Relaxed structures: Sr2TiSnO6

In Sr2TiSnO6, every Sr atom was replaced by Ca or Ba. Each began in the structure of Sr2TiSnO6, and the atoms and the lattice relaxed within its symmetry.

Ca2TiSnO6 (P4/mmm), unstable to distortion according to a learned potential, relaxed in LDA (Quantum ESPRESSO):
{"group": "P4/mmm", "cell": {"a": 3.905, "c": 7.779}, "sites": [["Ca", "2h", 0.5, 0.5, 0.2355], ["O", "2e", 0, 0.5, 0.5], ["O", "2f", 0, 0.5, 0], ["O", "2g", 0, 0, 0.2408], ["Sn", "1b", 0, 0, 0.5], ["Ti", "1a", 0, 0, 0]]}

Ba2TiSnO6 (P4/mmm), held on the lattice of Sr2TiSnO6, relaxed in LDA (Quantum ESPRESSO):
{"group": "P4/mmm", "cell": {"a": 3.949, "c": 7.865}, "sites": [["Ba", "2h", 0.5, 0.5, 0.2431], ["O", "2e", 0, 0.5, 0.5], ["O", "2f", 0, 0.5, 0], ["O", "2g", 0, 0, 0.241], ["Sn", "1b", 0, 0, 0.5], ["Ti", "1a", 0, 0, 0]]}
